Relaxed structures: LiIrGa2

Films of LiIrGa2 with (110) faces were cut to different thicknesses. Each has the bulk's composition, and bare surfaces. The in-plane lattice was held at the bulk's, and all atoms relaxed.

LiIrGa2 (Fm-3m), relaxed in r2SCAN (VASP):
{"group": "Fm-3m", "cell": {"a": 6.03}, "sites": [["Ga", "8c", 0.25, 0.25, 0.25], ["Ir", "4a", 0, 0, 0], ["Li", "4b", 0, 0, 0.5]]}

The (110) surface of LiIrGa2 (Fm-3m), 4.3 Å film, relaxed in r2SCAN (VASP):
8
Lattice="4.2639 0 0 0 6.03 0 0 0 15.1271" pbc="T T F"
Li 2.132 0 6.153
Ga 0 1.753 6.454
Ga 0 4.277 6.454
Ir 2.132 3.015 6.958
Ir 0 0 8.17
Ga 2.132 1.262 8.674
Ga 2.132 4.768 8.674
Li 0 3.015 8.974

The (110) surface of LiIrGa2 (Fm-3m), 6.4 Å film, relaxed in r2SCAN (VASP):
12
Lattice="4.2639 0 0 0 6.03 0 0 0 17.2542" pbc="T T F"
Li 2.132 0 6.197
Ga 0 1.611 6.471
Ga 0 4.419 6.471
Ir 2.132 3.015 6.643
Ir 0 0 8.627
Ga 2.132 1.47 8.627
Li 0 3.015 8.627
Ga 2.132 4.56 8.627
Ir 2.132 3.015 10.611
Ga 0 1.611 10.784
Ga 0 4.419 10.784
Li 2.132 0 11.057

The (110) surface of LiIrGa2 (Fm-3m), 8.5 Å film, relaxed in r2SCAN (VASP):
16
Lattice="4.2639 0 0 0 6.03 0 0 0 19.3813" pbc="T T F"
Li 2.132 0 6.239
Ga 0 1.653 6.471
Ga 0 4.377 6.471
Ir 2.132 3.015 6.655
Ir 0 0 8.599
Ga 2.132 1.493 8.632
Ga 2.132 4.537 8.632
Li 0 3.015 8.688
Li 2.132 0 10.693
Ga 0 1.522 10.749
Ga 0 4.508 10.749
Ir 2.132 3.015 10.782
Ir 0 0 12.726
Ga 2.132 1.362 12.91
Ga 2.132 4.668 12.91
Li 0 3.015 13.142

The (110) surface of LiIrGa2 (Fm-3m), 8.5 Å film, relaxed in PBEsol (GPAW):
16
Lattice="4.266 0 0 0 6.0331 0 0 0 19.3813" pbc="T T F"
Li 2.133 0 6.251
Ga 0 1.641 6.47
Ga 0 4.392 6.47
Ir 2.133 3.017 6.65
Ir 0 0 8.604
Ga 2.133 1.495 8.628
Ga 2.133 4.538 8.628
Li 0 3.017 8.689
Li 2.133 0 10.692
Ga 0 1.522 10.754
Ir 2.133 3.017 10.778
Ga 0 4.512 10.754
Ir 0 0 12.732
Ga 2.133 1.376 12.911
Ga 2.133 4.657 12.911
Li 0 3.017 13.131
